Relaxed structures: SnO2

In SnO2, every Sn atom was replaced by Ge, Nb, Hf or W. Each began in the structure of SnO2, and the atoms and the lattice relaxed within its symmetry.

WO2 (P42/mnm), held on the lattice of SnO2, relaxed in PBEsol (ABINIT):
{"group": "P4_2/mnm", "cell": {"a": 4.777, "c": 3.221}, "sites": [["O", "4f", 0.2021, 0.7979, 0.5], ["W", "2a", 0, 0, 0]]}
